Relaxed structures from a DFT study of interstitial Si in YOF (R-3m)

They can include metastable forms and reference structures, such as a clean host or a free molecule. Learned potentials proposed many of the starting structures, and made any amorphous part.

A periodic cell (F22O22SiY22, charge +1, net moment 1 μB), relaxed in HSE06:
67
Lattice="7.5924 -6.5752 0 -7.5924 -2.1917 6.2998 -1.8981 -7.6711 -6.2998" pbc="T T T"
F -0.085 -8.756 -5.65
F 1.96 -12.012 -5.547
Y -1.965 -9.843 -4.586
Y 1.731 -9.836 -4.645
Y 3.793 -13.139 -4.513
O -0.073 -10.948 -4.079
O 1.813 -7.689 -4.037
O -1.915 -7.635 -3.996
O 3.815 -10.845 -3.901
Si 4.111 -9.337 -3.136
O 5.593 -9.808 -2.402
O 0.016 -13.142 -2.33
O 1.787 -9.973 -2.295
O -5.722 -9.863 -2.274
O -1.931 -9.842 -2.335
O -3.825 -6.595 -2.269
O 0.021 -6.559 -2.282
Y -0.056 -10.954 -1.821
Y -3.824 -10.93 -1.773
Y 1.953 -7.738 -1.769
Y -5.725 -7.71 -1.721
Y -1.88 -7.679 -1.732
Y 0.012 -4.405 -1.733
Y 3.633 -11.175 -1.419
F -1.85 -12.039 -0.777
F -0.084 -2.202 -0.755
F -5.759 -12.057 -0.687
F -3.787 -8.754 -0.685
F -7.604 -8.72 -0.66
F -0.01 -8.749 -0.711
F -1.929 -5.422 -0.717
F 1.913 -5.438 -0.679
F 1.836 -12.155 -0.614
F 3.787 -8.851 -0.505
F -3.781 -10.995 0.518
F 0.098 -10.92 0.602
F -1.921 -14.169 0.701
F -5.67 -7.703 0.736
F -1.893 -7.612 0.663
F 1.902 -7.631 0.667
F 5.708 -7.591 0.679
F -0.039 -4.383 0.655
F -3.823 -4.478 0.794
Y -1.632 -11.991 1.442
Y 0.062 -8.705 1.705
Y 1.903 -5.477 1.714
Y -7.605 -8.752 1.752
Y -3.769 -8.849 1.765
Y 3.779 -8.741 1.763
Y -5.648 -5.521 1.812
Y -1.888 -5.494 1.771
O -1.738 -9.786 2.245
O 1.902 -9.865 2.301
O -7.574 -6.553 2.295
O -3.777 -6.621 2.335
O 3.808 -6.57 2.305
O 0.016 -6.544 2.294
O -1.932 -3.268 2.264
O 0.038 -8.705 4.018
O -5.709 -5.483 4.023
O -1.892 -5.451 4.006
O -3.762 -8.722 4.061
Y 0.022 -6.542 4.532
Y -5.708 -3.283 4.545
Y -1.821 -9.697 4.599
Y -3.79 -6.561 4.572
F -1.864 -7.613 5.628

A periodic cell (F22O22SiY22), relaxed in HSE06:
67
Lattice="7.5924 -6.5752 0 -7.5924 -2.1917 6.2998 -1.8981 -7.6711 -6.2998" pbc="T T T"
F -0.076 -8.764 -5.644
F 1.957 -12.025 -5.546
Y 1.741 -9.854 -4.622
Y -1.963 -9.84 -4.59
Y 3.799 -13.118 -4.49
O -0.093 -10.968 -4.09
O 1.822 -7.703 -4.039
O -1.903 -7.634 -3.994
O 3.783 -10.875 -3.871
Si 4.107 -9.301 -3.14
O 5.655 -9.79 -2.432
O 0.009 -13.155 -2.324
O 1.678 -9.969 -2.302
O -5.715 -9.861 -2.256
O -1.94 -9.843 -2.339
O -3.816 -6.608 -2.262
O 0.028 -6.566 -2.283
Y -0.091 -10.975 -1.806
Y -3.824 -10.939 -1.784
Y 1.987 -7.797 -1.772
Y -0.001 -4.403 -1.76
Y -5.71 -7.696 -1.707
Y -1.876 -7.667 -1.731
Y 3.631 -11.107 -1.46
F -1.878 -12.05 -0.77
F -5.784 -12.089 -0.695
F -3.77 -8.756 -0.687
F -0.026 -8.741 -0.682
F -1.928 -5.41 -0.737
F 1.917 -5.421 -0.676
F -0.067 -2.198 -0.742
F 1.829 -12.141 -0.626
F -7.595 -8.721 -0.648
F 3.808 -8.84 -0.422
F -3.83 -11.001 0.445
F 0.086 -10.917 0.612
F -1.894 -7.576 0.644
F -0.053 -4.389 0.647
F -1.924 -14.178 0.704
F -5.655 -7.711 0.72
F 1.912 -7.615 0.667
F 5.728 -7.575 0.689
F -3.824 -4.487 0.791
Y -1.679 -11.97 1.483
Y 0.088 -8.691 1.702
Y 1.9 -5.477 1.711
Y -3.742 -8.904 1.759
Y -7.592 -8.755 1.757
Y 3.787 -8.734 1.783
Y -5.65 -5.531 1.793
Y -1.902 -5.503 1.756
O -1.693 -9.689 2.249
O 1.917 -9.861 2.305
O -7.557 -6.576 2.28
O -3.783 -6.631 2.334
O 3.807 -6.566 2.317
O 0.014 -6.537 2.297
O -1.932 -3.269 2.256
O 0.063 -8.701 4.039
O -5.715 -5.482 4.006
O -1.9 -5.457 3.994
O -3.754 -8.736 4.063
Y 0.017 -6.547 4.543
Y -1.813 -9.708 4.584
Y -3.802 -6.576 4.559
Y -5.701 -3.291 4.551
F -1.868 -7.611 5.618

A periodic cell (F22O22SiY22, charge -1, net moment 1 μB), relaxed in HSE06:
67
Lattice="7.5924 -6.5752 0 -7.5924 -2.1917 6.2998 -1.8981 -7.6711 -6.2998" pbc="T T T"
F 1.965 -11.906 -5.61
F -0.041 -8.755 -5.624
Y 3.834 -13.141 -4.564
Y -1.959 -9.861 -4.606
Y 1.901 -9.783 -4.536
O 1.981 -14.171 -4.014
O 3.756 -10.948 -3.985
O -1.894 -7.656 -4.008
O 1.862 -7.631 -4.019
O 0.047 -10.777 -3.898
O -2.018 -9.882 -2.392
O 5.672 -9.855 -2.388
O 1.898 -9.801 -2.264
O -3.768 -6.542 -2.282
O 0.002 -13.026 -2.245
O -0.028 -6.61 -2.211
Y -3.877 -10.959 -1.809
Y 5.656 -7.669 -1.779
Y -5.722 -7.649 -1.757
Y -0.058 -10.902 -1.711
Y 3.768 -10.924 -1.723
Y -1.962 -7.724 -1.733
Y 1.92 -7.653 -1.738
Y -0.095 -4.374 -1.703
F -3.936 -8.903 -0.792
F 1.89 -12.069 -0.723
F -5.741 -12.017 -0.721
F -1.993 -12.036 -0.736
F 3.965 -8.767 -0.71
F -7.654 -8.748 -0.704
F -0.137 -2.084 -0.75
F -0.456 -8.958 -0.557
F 2.205 -5.8 -0.456
F -1.884 -5.123 -0.541
F 1.825 -8.554 0.31
F -2.64 -7.301 0.381
F 0.586 -3.987 0.426
F -1.94 -14.239 0.629
F -0.013 -11.174 0.682
F -3.858 -10.976 0.678
F -5.738 -7.696 0.651
F 5.693 -7.595 0.712
F -4.019 -4.363 0.661
Si -0.073 -6.612 1.546
Y -1.979 -12.105 1.703
Y -7.628 -8.79 1.748
Y -3.81 -8.755 1.694
Y 3.604 -8.69 1.749
Y -2.339 -5.354 1.744
Y 0.081 -9.175 1.762
Y -5.792 -5.61 1.794
Y 2.123 -5.201 1.799
O -1.959 -9.912 2.202
O -2.045 -3.234 2.214
O -7.671 -6.659 2.317
O 1.928 -10.113 2.442
O 1.261 -7.255 2.384
O -3.982 -6.606 2.408
O -3.806 -8.795 3.934
O -0.065 -8.823 3.998
O -1.982 -5.49 3.958
O -3.903 -2.16 3.972
O -5.779 -5.609 4.123
Y 0.028 -6.6 4.443
Y -3.837 -6.626 4.611
Y -5.743 -3.329 4.608
F -1.936 -7.658 5.582

A periodic cell (F22O22SiY22, charge -2), relaxed in HSE06:
67
Lattice="7.5924 -6.5752 0 -7.5924 -2.1917 6.2998 -1.8981 -7.6711 -6.2998" pbc="T T T"
F 1.979 -11.904 -5.604
F -0.072 -8.741 -5.618
Y 3.844 -13.136 -4.562
Y -1.965 -9.865 -4.594
Y 1.896 -9.781 -4.526
O 1.999 -14.175 -4.021
O 3.751 -10.939 -3.976
O -1.898 -7.659 -3.995
O 1.845 -7.631 -4.021
O 0.048 -10.775 -3.901
O -2.024 -9.875 -2.38
O 5.678 -9.858 -2.396
O 0.031 -13.018 -2.254
O 1.899 -9.796 -2.255
O -3.769 -6.537 -2.277
O -0.036 -6.598 -2.239
Y -3.886 -10.956 -1.802
Y 5.655 -7.67 -1.794
Y -5.741 -7.649 -1.77
Y -0.063 -10.916 -1.723
Y 3.77 -10.92 -1.715
Y -1.956 -7.712 -1.723
Y 1.882 -7.648 -1.722
Y -0.093 -4.383 -1.691
F -3.95 -8.899 -0.788
F 1.896 -12.067 -0.717
F -5.781 -11.993 -0.679
F -1.982 -12.033 -0.739
F 3.999 -8.787 -0.695
F -7.658 -8.746 -0.71
F -0.157 -2.094 -0.747
F -0.422 -8.962 -0.6
F -1.909 -5.109 -0.553
F 2.262 -5.775 -0.493
F 1.864 -8.605 0.303
F -2.648 -7.315 0.385
F 0.634 -3.944 0.411
F -5.744 -7.694 0.649
F -1.946 -14.241 0.671
F -0.008 -11.16 0.68
F -3.862 -10.98 0.676
F 5.708 -7.583 0.713
F -4.012 -4.382 0.681
Si -0.054 -6.602 1.529
Y -1.973 -12.112 1.697
Y -7.643 -8.779 1.738
Y -3.816 -8.76 1.705
Y 0.077 -9.133 1.751
Y 3.595 -8.694 1.761
Y -5.786 -5.605 1.799
Y -2.293 -5.388 1.79
Y 2.105 -5.224 1.778
O -1.964 -9.92 2.183
O -2.04 -3.233 2.216
O -7.662 -6.649 2.315
O 1.921 -10.114 2.444
O 1.306 -7.286 2.437
O -3.986 -6.62 2.414
O -3.819 -8.822 3.933
O -0.066 -8.866 3.998
O -2.052 -5.444 4.013
O -3.907 -2.167 3.978
O -5.781 -5.604 4.124
Y 0.009 -6.608 4.298
Y -3.839 -6.625 4.614
Y -5.761 -3.321 4.609
F -1.939 -7.666 5.563

A periodic cell (F22O22SiY22, charge -3, net moment 1 μB), relaxed in HSE06:
67
Lattice="7.5924 -6.5752 0 -7.5924 -2.1917 6.2998 -1.8981 -7.6711 -6.2998" pbc="T T T"
F 1.959 -11.891 -5.601
F -0.085 -8.76 -5.63
Y 3.846 -13.123 -4.565
Y -1.966 -9.87 -4.594
Y 1.906 -9.788 -4.535
O 1.994 -14.146 -4.017
O 3.748 -10.94 -3.987
O -1.895 -7.658 -3.997
O 1.846 -7.638 -4.031
O 0.038 -10.777 -3.915
O -2.027 -9.863 -2.386
O 5.593 -9.878 -2.379
O 0.028 -13.018 -2.252
O -5.78 -9.812 -2.311
O 1.886 -9.795 -2.265
O -3.757 -6.54 -2.28
O -0.02 -6.598 -2.227
Y -3.89 -10.948 -1.798
Y 5.679 -7.686 -1.843
Y -5.74 -7.642 -1.767
Y -0.072 -10.909 -1.734
Y 3.749 -10.928 -1.712
Y -1.935 -7.696 -1.715
Y 1.892 -7.65 -1.716
Y -0.121 -4.317 -1.74
F -3.933 -8.892 -0.774
F 1.904 -12.067 -0.74
F -5.782 -11.978 -0.68
F -1.987 -12.019 -0.749
F -7.628 -8.743 -0.69
F 3.984 -8.742 -0.705
F -0.189 -2.107 -0.711
F -0.451 -8.983 -0.581
F -1.886 -5.115 -0.571
F 2.324 -5.835 -0.443
F 1.848 -8.642 0.301
F -2.675 -7.269 0.371
F 0.62 -3.98 0.401
F 0.008 -11.188 0.604
F -3.987 -4.383 0.645
F -1.955 -14.234 0.653
F -3.869 -10.987 0.661
F -5.739 -7.669 0.653
F 5.701 -7.582 0.735
Si -0.073 -6.673 1.533
Y -1.926 -12.079 1.719
Y -7.639 -8.801 1.726
Y -3.831 -8.728 1.695
Y 0.096 -9.23 1.822
Y 3.617 -8.669 1.751
Y -2.284 -5.387 1.786
Y 2.07 -5.238 1.773
Y -5.836 -5.569 1.856
O -2.018 -9.881 2.149
O -2.032 -3.233 2.212
O -7.683 -6.719 2.3
O 2.058 -10.083 2.445
O 1.312 -7.301 2.435
O -3.994 -6.594 2.417
O -3.82 -8.815 3.919
O -2.055 -5.437 4.021
O -0.05 -8.806 4.069
O -5.745 -5.639 4.171
Y 0.006 -6.59 4.3
Y -3.823 -6.642 4.615
Y -5.779 -3.345 4.591
F -1.961 -7.674 5.585

A periodic cell (F22O22SiY22, charge -4), relaxed in HSE06:
67
Lattice="7.5924 -6.5752 0 -7.5924 -2.1917 6.2998 -1.8981 -7.6711 -6.2998" pbc="T T T"
F 0.003 -8.706 -5.323
Y 1.944 -9.909 -4.673
Y 3.818 -13.081 -4.584
O 2.051 -14.181 -4.015
O -0.029 -11.116 -3.972
O -1.991 -7.671 -4.044
O 1.944 -7.637 -4
O 3.857 -10.961 -3.84
O -1.859 -9.876 -2.312
O 1.866 -9.905 -2.349
O 5.714 -9.893 -2.283
O -5.564 -9.837 -2.288
O -0.121 -6.688 -2.295
O -3.846 -6.612 -2.277
O -0.026 -13.092 -2.012
Y -1.971 -7.718 -1.772
Y 1.905 -7.715 -1.81
Y -3.76 -10.993 -1.702
Y 3.801 -10.999 -1.691
Y -0.001 -10.935 -1.712
Y -5.749 -7.75 -1.719
Y 5.693 -7.729 -1.741
F 1.899 -5.514 -1.591
Y 0.029 -4.311 -1.639
F 1.956 -12.016 -0.654
F -5.703 -11.683 -0.731
F 0.043 -8.811 -0.67
F 3.725 -8.819 -0.731
F -2.04 -5.698 -0.703
F 0.037 -1.864 -0.743
F -1.956 -12.016 -0.63
F -7.629 -8.872 -0.559
F -3.796 -8.813 -0.639
F -4.484 -13.559 0.234
F -1.121 -3.798 0.261
F 1.904 -7.596 0.546
Si 1.93 -3.956 0.514
F -1.84 -14.226 0.707
F -0.01 -11.028 0.665
F -1.901 -7.779 0.682
F 5.613 -7.779 0.703
F -5.717 -7.687 0.675
F -3.796 -4.363 0.722
F -3.774 -10.958 0.797
Y -0.067 -2.24 1.631
Y -1.982 -5.41 1.734
Y -1.883 -12.078 1.778
Y -7.608 -8.791 1.819
Y -3.735 -8.775 1.792
Y 0.062 -8.715 1.763
Y 3.738 -8.704 1.818
Y -5.704 -5.512 1.753
Y 1.878 -5.912 2.129
O 1.887 -9.934 2.153
O -1.86 -9.924 2.276
O -7.583 -6.594 2.34
O -3.803 -6.589 2.283
O -0.197 -6.522 2.261
O -1.928 -3.287 2.447
O -0.128 -8.787 3.943
O -5.671 -5.323 3.914
O -3.68 -8.816 3.992
O -1.903 -5.497 3.997
Y -5.691 -3.125 4.426
Y 0.001 -6.679 4.562
Y -3.781 -6.504 4.642
F -1.784 -7.881 5.642

A periodic cell (F22O22SiY22, charge +4), relaxed in DD-RSH-CAM:
67
Lattice="7.5924 -6.5752 0 -7.5924 -2.1917 6.2998 -1.8981 -7.6711 -6.2998" pbc="T T T"
F -0.012 -8.796 -5.652
Y 1.923 -9.909 -4.731
Y 3.803 -13.118 -4.555
Y -1.903 -9.849 -4.591
O 1.94 -14.201 -3.952
O 3.751 -10.933 -4.004
O -1.828 -7.605 -3.993
O 0.076 -10.905 -3.931
Si 2.055 -7.733 -2.675
O -1.941 -9.889 -2.361
O 5.693 -9.806 -2.387
O 2.034 -9.329 -2.408
O -5.664 -9.818 -2.252
O 0.664 -6.982 -2.287
O 3.409 -6.906 -2.341
O -3.821 -6.532 -2.283
O -0.035 -13.13 -2.241
Y -2.125 -7.786 -1.864
Y 0.032 -4.082 -1.885
Y 3.782 -10.846 -1.774
Y -3.805 -10.987 -1.749
Y -0.079 -10.909 -1.687
Y 5.6 -7.711 -1.677
Y -5.7 -7.639 -1.718
F -1.373 -5.719 -1.27
F 1.858 -11.759 -0.862
F -5.694 -12.108 -0.72
F -1.854 -12.007 -0.708
F -3.769 -8.778 -0.703
F -7.582 -8.739 -0.667
F -0.041 -2.223 -0.674
F 1.819 -5.234 -0.552
F 4.091 -8.979 -0.494
F -0.217 -8.836 -0.468
Y 0.287 -6.735 -0.15
F -1.914 -7.367 0.5
F -1.98 -14.254 0.607
F -3.749 -10.989 0.628
F -5.635 -7.533 0.59
F -3.661 -4.748 0.556
F -0.161 -4.555 0.629
F 1.997 -7.637 0.734
F 3.826 -4.386 0.711
F 0.013 -11.025 0.812
F 5.778 -7.584 0.763
Y -7.623 -8.739 1.578
Y -3.698 -8.717 1.567
Y -1.941 -12.049 1.685
Y -5.619 -5.496 1.689
Y 3.849 -8.704 1.757
Y 0.066 -9.001 1.947
Y -1.976 -5.45 1.892
Y 2.07 -5.376 1.929
O -5.628 -9.829 1.989
O 0.052 -6.668 2.136
O 2.02 -9.897 2.284
O -1.946 -9.783 2.317
O -7.596 -6.659 2.281
O -1.911 -3.294 2.296
O -3.774 -6.698 2.404
O -5.646 -5.421 3.933
O -1.883 -5.516 4.047
O 0.024 -8.816 4.083
Y -3.861 -6.605 4.585
Y -0.007 -6.608 4.568
Y -5.603 -3.258 4.574
F -2.086 -7.771 5.467

A periodic cell (F22O22SiY22, charge +3, net moment 1 μB), relaxed in DD-RSH-CAM:
67
Lattice="7.5924 -6.5752 0 -7.5924 -2.1917 6.2998 -1.8981 -7.6711 -6.2998" pbc="T T T"
F 0.045 -8.799 -5.633
Y 1.938 -9.898 -4.69
Y 3.781 -13.14 -4.597
Y -1.878 -9.878 -4.611
O -1.908 -7.677 -4.086
O 1.929 -14.222 -3.959
O 3.778 -10.957 -4.029
O 1.873 -7.592 -4.032
O 0.13 -10.897 -3.889
Si 2.257 -7.834 -2.453
O -1.92 -9.882 -2.37
O 5.7 -9.829 -2.415
O 2.186 -9.454 -2.383
O 3.613 -6.94 -2.352
O -5.663 -9.855 -2.279
O -3.807 -6.541 -2.311
O -0.19 -6.465 -2.328
O -0.042 -13.143 -2.246
Y -2.072 -7.733 -1.921
Y -0.019 -4.19 -1.941
Y -3.79 -10.98 -1.794
Y -0.066 -10.933 -1.677
Y 3.868 -10.921 -1.74
Y -5.696 -7.67 -1.723
Y 5.675 -7.734 -1.679
F 1.886 -11.853 -0.849
F -5.675 -12.121 -0.733
F -1.898 -11.992 -0.707
F -7.581 -8.76 -0.678
F -3.769 -8.765 -0.723
F 1.937 -5.339 -0.658
F -0.015 -2.244 -0.704
F -0.091 -8.851 -0.623
F -1.724 -5.403 -0.648
F 4.088 -8.969 -0.532
Y 0.376 -6.77 -0.3
F -1.815 -7.576 0.523
F -1.973 -14.254 0.595
F -5.635 -7.605 0.622
F 0.019 -10.971 0.722
F -3.836 -10.932 0.659
F 5.747 -7.621 0.709
F -3.785 -4.572 0.709
F 0.132 -4.484 0.711
F 3.811 -4.371 0.708
F 1.985 -7.691 0.784
Y -3.709 -8.737 1.574
Y -1.944 -12.037 1.661
Y 3.834 -8.755 1.734
Y -7.676 -8.719 1.674
Y -5.646 -5.49 1.687
Y -1.939 -5.459 1.775
Y 0.043 -8.954 1.901
Y 2.04 -5.375 1.912
O 0.05 -6.65 2.108
O -7.606 -6.557 2.187
O 1.962 -9.899 2.315
O -1.922 -9.82 2.282
O -1.876 -3.306 2.258
O -3.743 -6.7 2.352
O -5.658 -5.468 3.926
O -1.867 -5.505 3.985
O 0.016 -8.804 4.055
Y -3.816 -6.576 4.547
Y -0.01 -6.611 4.547
Y -5.626 -3.285 4.569
F -2.051 -7.745 5.477

A periodic cell (F22O22SiY22, charge +2), relaxed in DD-RSH-CAM:
67
Lattice="7.5924 -6.5752 0 -7.5924 -2.1917 6.2998 -1.8981 -7.6711 -6.2998" pbc="T T T"
F 0.01 -8.799 -5.656
Y 1.882 -9.878 -4.591
Y -1.866 -9.794 -4.608
Y 3.81 -13.201 -4.539
O 3.776 -10.998 -4.072
O -0.027 -10.981 -4.018
O -1.858 -7.681 -4.027
O 1.914 -7.726 -4.038
O -0.075 -13.237 -2.357
O 1.878 -9.907 -2.358
O -1.917 -9.897 -2.337
O 5.66 -9.861 -2.315
O -3.787 -6.602 -2.306
O 0.016 -6.576 -2.322
Y 3.755 -10.945 -1.861
Y 0.006 -4.352 -1.864
Y -3.801 -10.951 -1.767
Y -0.021 -10.978 -1.775
Y -5.66 -7.694 -1.769
Y -1.885 -7.722 -1.782
Y 1.87 -7.722 -1.777
Y -1.722 -14.321 -1.46
F -1.883 -5.473 -0.881
F 1.826 -12.129 -0.752
F -3.878 -8.841 -0.762
F 0.039 -2.178 -0.824
F -5.67 -12.122 -0.725
F -1.898 -12.102 -0.694
F 0.068 -8.837 -0.746
F 3.715 -8.69 -0.684
F -7.439 -8.704 -0.58
F 1.845 -5.503 -0.639
F -1.898 -7.93 0.485
F -3.88 -4.353 0.526
F 0.035 -4.278 0.566
F -1.845 -14.29 0.738
F -3.793 -10.971 0.651
F 0.011 -10.977 0.665
F 5.708 -7.693 0.67
F 3.706 -4.414 0.721
F -5.488 -7.597 0.845
F 1.744 -7.608 0.849
Y -1.914 -5.021 1.207
Y -5.74 -5.458 1.648
Y -1.918 -12.093 1.73
Y -3.75 -8.873 1.694
Y -0.037 -8.864 1.696
Y 3.726 -8.686 1.703
Y 1.876 -5.46 1.747
Y -7.532 -8.796 1.763
O 1.895 -9.917 2.238
O -7.578 -6.566 2.238
O -3.274 -6.502 2.206
O -0.469 -6.473 2.171
O -1.928 -3.21 2.248
O -1.881 -9.983 2.275
O 3.773 -6.551 2.287
Si -1.859 -6.941 3.012
O -5.601 -5.585 3.89
O -3.928 -8.748 3.983
O 0.2 -8.72 4.011
O -3.806 -2.216 3.95
O -1.866 -5.642 4.08
Y -1.884 -9.735 4.492
Y -5.641 -3.351 4.506
Y -3.939 -6.669 4.794
F -1.908 -7.698 5.769

A periodic cell (F22O22SiY22, charge +1, net moment 1 μB), relaxed in DD-RSH-CAM:
67
Lattice="7.5924 -6.5752 0 -7.5924 -2.1917 6.2998 -1.8981 -7.6711 -6.2998" pbc="T T T"
F -0.084 -8.761 -5.648
F 1.961 -12.01 -5.539
Y -1.967 -9.845 -4.585
Y 1.725 -9.837 -4.645
Y 3.793 -13.143 -4.513
O -0.076 -10.948 -4.08
O 1.81 -7.692 -4.034
O -1.915 -7.634 -3.995
O 3.814 -10.84 -3.894
Si 4.121 -9.357 -3.136
O 5.59 -9.802 -2.411
O 0.016 -13.141 -2.33
O 1.776 -9.978 -2.294
O -5.721 -9.864 -2.275
O -1.931 -9.842 -2.335
O -3.829 -6.591 -2.266
O 0.021 -6.557 -2.283
Y -0.058 -10.954 -1.821
Y -3.824 -10.931 -1.77
Y 1.953 -7.743 -1.768
Y -5.727 -7.712 -1.722
Y -1.881 -7.679 -1.732
Y 0.016 -4.406 -1.733
Y 3.625 -11.18 -1.41
F -1.842 -12.04 -0.774
F -0.087 -2.201 -0.761
F -5.764 -12.061 -0.683
F -3.788 -8.751 -0.689
F -7.601 -8.718 -0.659
F -0.014 -8.746 -0.711
F -1.937 -5.416 -0.722
F 1.914 -5.435 -0.677
F 1.845 -12.159 -0.613
F 3.78 -8.855 -0.488
F -3.778 -10.991 0.505
F 0.094 -10.926 0.6
F -1.918 -14.16 0.704
F -5.67 -7.703 0.739
F -1.892 -7.604 0.661
F 1.896 -7.63 0.673
F 5.714 -7.59 0.677
F -0.043 -4.382 0.651
F -3.826 -4.487 0.79
Y -1.624 -11.988 1.434
Y 0.062 -8.703 1.705
Y 1.901 -5.479 1.715
Y -7.603 -8.752 1.752
Y -3.768 -8.849 1.765
Y 3.778 -8.743 1.762
Y -5.644 -5.521 1.812
Y -1.889 -5.493 1.771
O -1.73 -9.779 2.242
O 1.902 -9.865 2.303
O -3.777 -6.62 2.336
O 3.808 -6.573 2.305
O -7.572 -6.548 2.291
O 0.014 -6.542 2.295
O -1.933 -3.267 2.268
O 0.04 -8.702 4.022
O -5.707 -5.485 4.02
O -1.891 -5.451 4.005
O -3.759 -8.723 4.059
Y 0.024 -6.541 4.533
Y -5.705 -3.284 4.545
Y -1.817 -9.691 4.597
Y -3.789 -6.563 4.571
F -1.862 -7.616 5.625

A periodic cell (F22O22SiY22), relaxed in DD-RSH-CAM:
67
Lattice="7.5924 -6.5752 0 -7.5924 -2.1917 6.2998 -1.8981 -7.6711 -6.2998" pbc="T T T"
F -0.075 -8.768 -5.641
F 1.96 -12.023 -5.536
Y 1.736 -9.856 -4.621
Y -1.964 -9.841 -4.59
Y 3.799 -13.123 -4.488
O -0.096 -10.969 -4.093
O 1.821 -7.707 -4.036
O -1.903 -7.633 -3.993
O 3.781 -10.875 -3.86
Si 4.12 -9.322 -3.141
O 5.657 -9.783 -2.445
O 0.008 -13.153 -2.323
O 1.664 -9.973 -2.301
O -5.715 -9.862 -2.257
O -1.94 -9.843 -2.34
O -3.821 -6.607 -2.261
O 0.025 -6.563 -2.284
Y -0.093 -10.974 -1.807
Y -3.824 -10.939 -1.782
Y 1.988 -7.804 -1.772
Y 0.003 -4.404 -1.761
Y -5.713 -7.698 -1.708
Y -1.878 -7.667 -1.73
Y 3.624 -11.112 -1.452
F -1.87 -12.05 -0.769
F -5.791 -12.094 -0.693
F -3.771 -8.752 -0.692
F -0.031 -8.737 -0.68
F -1.934 -5.403 -0.744
F 1.92 -5.415 -0.672
F -0.069 -2.195 -0.747
F 1.837 -12.145 -0.625
F -7.592 -8.719 -0.646
F 3.797 -8.846 -0.398
F -3.83 -10.996 0.423
F 0.081 -10.923 0.61
F -1.894 -7.565 0.638
F -0.057 -4.388 0.644
F -1.924 -14.171 0.706
F -5.657 -7.71 0.721
F 1.905 -7.613 0.674
F 5.735 -7.573 0.688
F -3.826 -4.498 0.788
Y -1.67 -11.967 1.474
Y 0.089 -8.688 1.702
Y 1.898 -5.477 1.712
Y -3.74 -8.906 1.758
Y -7.589 -8.755 1.758
Y 3.785 -8.736 1.783
Y -5.646 -5.531 1.794
Y -1.902 -5.501 1.756
O -1.685 -9.678 2.246
O 1.917 -9.861 2.307
O -7.552 -6.574 2.278
O -3.782 -6.63 2.336
O 3.807 -6.569 2.317
O 0.014 -6.536 2.298
O -1.933 -3.267 2.259
O 0.067 -8.698 4.043
O -5.714 -5.483 4.003
O -1.899 -5.457 3.993
O -3.751 -8.739 4.061
Y 0.019 -6.545 4.543
Y -1.807 -9.702 4.581
Y -3.801 -6.579 4.558
Y -5.698 -3.292 4.552
F -1.865 -7.614 5.613

A periodic cell (F22O22SiY22, charge -1, net moment 1 μB), relaxed in DD-RSH-CAM:
67
Lattice="7.5924 -6.5752 0 -7.5924 -2.1917 6.2998 -1.8981 -7.6711 -6.2998" pbc="T T T"
F 1.961 -11.904 -5.605
F -0.038 -8.748 -5.623
Y 3.842 -13.146 -4.558
Y -1.954 -9.862 -4.605
Y 1.906 -9.778 -4.529
O 1.981 -14.164 -4.014
O 3.755 -10.952 -3.984
O -1.889 -7.66 -4.006
O 1.865 -7.628 -4.017
O 0.057 -10.785 -3.903
O -2.02 -9.89 -2.394
O 5.67 -9.853 -2.382
O 0.003 -13.032 -2.25
O 1.902 -9.8 -2.26
O -3.766 -6.547 -2.28
O -0.025 -6.61 -2.204
Y -3.878 -10.962 -1.81
Y 5.663 -7.667 -1.78
Y -5.722 -7.65 -1.756
Y -0.059 -10.913 -1.719
Y 3.767 -10.925 -1.726
Y -1.959 -7.733 -1.731
Y 1.929 -7.651 -1.739
Y -0.098 -4.37 -1.701
F -3.943 -8.911 -0.799
F -0.134 -2.075 -0.754
F 1.891 -12.072 -0.724
F -5.746 -12.012 -0.721
F -1.991 -12.038 -0.731
F 3.969 -8.765 -0.715
F -7.658 -8.745 -0.702
F -0.452 -8.983 -0.57
F 2.222 -5.792 -0.464
F -1.895 -5.115 -0.543
F 1.835 -8.547 0.31
F -2.659 -7.306 0.369
F 0.594 -3.965 0.413
F -1.942 -14.24 0.638
F -0.012 -11.168 0.69
F -3.86 -10.978 0.685
F -5.741 -7.695 0.654
F 5.701 -7.592 0.715
F -4.018 -4.369 0.666
Si -0.08 -6.613 1.552
Y -1.982 -12.109 1.71
Y -3.809 -8.755 1.697
Y -2.34 -5.357 1.741
Y 0.081 -9.171 1.755
Y -7.627 -8.788 1.762
Y 3.602 -8.687 1.754
Y -5.804 -5.617 1.799
Y 2.124 -5.201 1.791
O -1.953 -9.92 2.201
O -2.056 -3.238 2.213
O -7.672 -6.658 2.318
O 1.921 -10.113 2.438
O 1.242 -7.244 2.367
O -3.987 -6.598 2.402
O -3.797 -8.792 3.934
O -0.059 -8.824 3.996
O -1.993 -5.486 3.959
O -3.909 -2.159 3.97
O -5.779 -5.608 4.121
Y 0.028 -6.603 4.452
Y -3.833 -6.624 4.609
Y -5.743 -3.329 4.61
F -1.938 -7.656 5.586
